Relaxed structures: Fe4PtNi

In Fe4PtNi, every Fe atom was replaced by Al, Mn or Ru. Each began in the structure of Fe4PtNi, and the atoms and the lattice relaxed within its symmetry.

Fe4PtNi (Cmmm), spin-polarized, relaxed in r2SCAN:
{"group": "Cmmm", "cell": {"a": 3.676, "b": 11.3, "c": 3.596}, "sites": [["Fe", "4i", 0, 0.3341, 0], ["Fe", "4j", 0, 0.1653, 0.5], ["Ni", "2a", 0, 0, 0], ["Pt", "2c", 0, 0.5, 0.5]]}

Fe4PtNi (Cmmm), spin-polarized, relaxed in HSE06:
{"group": "Cmmm", "cell": {"a": 3.65, "b": 11.329, "c": 3.787}, "sites": [["Fe", "4i", 0, 0.3382, 0], ["Fe", "4j", 0, 0.1653, 0.5], ["Ni", "2a", 0, 0, 0], ["Pt", "2c", 0, 0.5, 0.5]]}

Al4PtNi (Cmmm), relaxed in r2SCAN:
{"group": "Cmmm", "cell": {"a": 3.936, "b": 10.934, "c": 3.921}, "sites": [["Al", "4i", 0, 0.343, 0], ["Al", "4j", 0, 0.1543, 0.5], ["Ni", "2a", 0, 0, 0], ["Pt", "2c", 0, 0.5, 0.5]]}

Mn4PtNi (Cmmm), spin-polarized, relaxed in r2SCAN (doubtful):
{"group": "Cmmm", "cell": {"a": 4.006, "b": 11.186, "c": 3.98}, "sites": [["Mn", "4i", 0, 0.3459, 0], ["Mn", "4j", 0, 0.1522, 0.5], ["Ni", "2a", 0, 0, 0], ["Pt", "2c", 0, 0.5, 0.5]]}

Ru4PtNi (Cmmm), relaxed in r2SCAN:
{"group": "Cmmm", "cell": {"a": 3.76, "b": 11.399, "c": 3.757}, "sites": [["Ni", "2a", 0, 0, 0], ["Pt", "2c", 0, 0.5, 0.5], ["Ru", "4i", 0, 0.3272, 0], ["Ru", "4j", 0, 0.1716, 0.5]]}

Ru4PtNi (Cmmm), relaxed in HSE06:
{"group": "Cmmm", "cell": {"a": 3.738, "b": 11.363, "c": 3.734}, "sites": [["Ni", "2a", 0, 0, 0], ["Pt", "2c", 0, 0.5, 0.5], ["Ru", "4i", 0, 0.3256, 0], ["Ru", "4j", 0, 0.1725, 0.5]]}

Ru4PtNi (Cmmm), held on the lattice of Fe4PtNi, relaxed in PBEsol:
{"group": "Cmmm", "cell": {"a": 3.547, "b": 11.233, "c": 3.573}, "sites": [["Ni", "2a", 0, 0, 0], ["Pt", "2c", 0, 0.5, 0.5], ["Ru", "4i", 0, 0.3293, 0], ["Ru", "4j", 0, 0.169, 0.5]]}

Ru4PtNi (Cmmm), held on the lattice of Fe4PtNi, relaxed in r2SCAN:
{"group": "Cmmm", "cell": {"a": 3.675, "b": 11.3, "c": 3.596}, "sites": [["Ni", "2a", 0, 0, 0], ["Pt", "2c", 0, 0.5, 0.5], ["Ru", "4i", 0, 0.3282, 0], ["Ru", "4j", 0, 0.1693, 0.5]]}
